Relaxed structures: Hg3ZnTe4

In Hg3ZnTe4, one Zn atom in 4 was replaced by V or In. All runs used one cell of 32 atoms, in which the atoms and the lattice relaxed.

V substituting for Zn in Hg3ZnTe4 (R3m), 1 in 4, spin-polarized, relaxed in r2SCAN:
{"group": "R3m", "cell": {"a": 9.163, "c": 44.719}, "sites": [["Hg", "3a", 0, 0, 0.5024], ["Hg", "3a", 0, 0, 0.7512], ["Hg", "3a", 0, 0, 0.997], ["Hg", "9b", 0.1675, 0.335, 0.0827], ["Hg", "9b", 0.168, 0.3359, 0.3305], ["Hg", "9b", 0.1683, 0.3367, 0.8354], ["Te", "3a", 0, 0, 0.1934], ["Te", "3a", 0, 0, 0.439], ["Te", "3a", 0, 0, 0.6873], ["Te", "3a", 0, 0, 0.9334], ["Te", "9b", 0.1668, 0.3337, 0.0195], ["Te", "9b", 0.1671, 0.3342, 0.5242], ["Te", "9b", 0.1678, 0.3356, 0.7722], ["Te", "9b", 0.1695, 0.3389, 0.2667], ["V", "3a", 0, 0, 0.2535], ["Zn", "9b", 0.1671, 0.3343, 0.5832]]}

V substituting for Zn in Hg3ZnTe4 (R3m), 1 in 4, spin-polarized, relaxed in PBEsol:
{"group": "R3m", "cell": {"a": 9.077, "c": 44.245}, "sites": [["Hg", "3a", 0, 0, 0.5021], ["Hg", "3a", 0, 0, 0.7505], ["Hg", "3a", 0, 0, 0.997], ["Hg", "9b", 0.167, 0.3341, 0.0829], ["Hg", "9b", 0.1671, 0.3342, 0.3304], ["Hg", "9b", 0.1681, 0.3361, 0.8355], ["Te", "3a", 0, 0, 0.194], ["Te", "3a", 0, 0, 0.4388], ["Te", "3a", 0, 0, 0.6867], ["Te", "3a", 0, 0, 0.9334], ["Te", "9b", 0.1667, 0.3334, 0.0195], ["Te", "9b", 0.1668, 0.3336, 0.5242], ["Te", "9b", 0.1675, 0.3349, 0.7723], ["Te", "9b", 0.1675, 0.335, 0.2665], ["V", "3a", 0, 0, 0.2532], ["Zn", "9b", 0.1671, 0.3342, 0.5835]]}

In substituting for Zn in Hg3ZnTe4 (R3m), 1 in 4, relaxed in r2SCAN:
{"group": "R3m", "cell": {"a": 9.212, "c": 45.1}, "sites": [["Hg", "3a", 0, 0, 0.0033], ["Hg", "3a", 0, 0, 0.2504], ["Hg", "3a", 0, 0, 0.499], ["Hg", "9b", 0.1671, 0.3342, 0.3339], ["Hg", "9b", 0.1673, 0.3346, 0.5832], ["Hg", "9b", 0.1706, 0.3411, 0.8321], ["In", "3a", 0, 0, 0.7494], ["Te", "3a", 0, 0, 0.0666], ["Te", "3a", 0, 0, 0.3131], ["Te", "3a", 0, 0, 0.5615], ["Te", "3a", 0, 0, 0.8124], ["Te", "9b", 0.0173, 0.5087, 0.0648], ["Te", "9b", 0.1672, 0.3345, 0.8948], ["Te", "9b", 0.1675, 0.335, 0.1423], ["Te", "9b", 0.1678, 0.3357, 0.6466], ["Zn", "9b", 0.0028, 0.5014, 0.7504]]}

In substituting for Zn in Hg3ZnTe4 (R3m), 1 in 4, relaxed in PBEsol:
{"group": "R3m", "cell": {"a": 9.127, "c": 44.643}, "sites": [["Hg", "3a", 0, 0, 0.003], ["Hg", "3a", 0, 0, 0.2504], ["Hg", "3a", 0, 0, 0.4988], ["Hg", "9b", 0.1671, 0.3342, 0.3341], ["Hg", "9b", 0.1671, 0.3342, 0.5832], ["Hg", "9b", 0.1706, 0.3413, 0.8321], ["In", "3a", 0, 0, 0.7496], ["Te", "3a", 0, 0, 0.0664], ["Te", "3a", 0, 0, 0.3131], ["Te", "3a", 0, 0, 0.5615], ["Te", "3a", 0, 0, 0.8128], ["Te", "9b", 0.0183, 0.5092, 0.0647], ["Te", "9b", 0.1672, 0.3345, 0.8948], ["Te", "9b", 0.1675, 0.3349, 0.1423], ["Te", "9b", 0.1677, 0.3354, 0.6465], ["Zn", "9b", 0.0034, 0.5017, 0.7503]]}
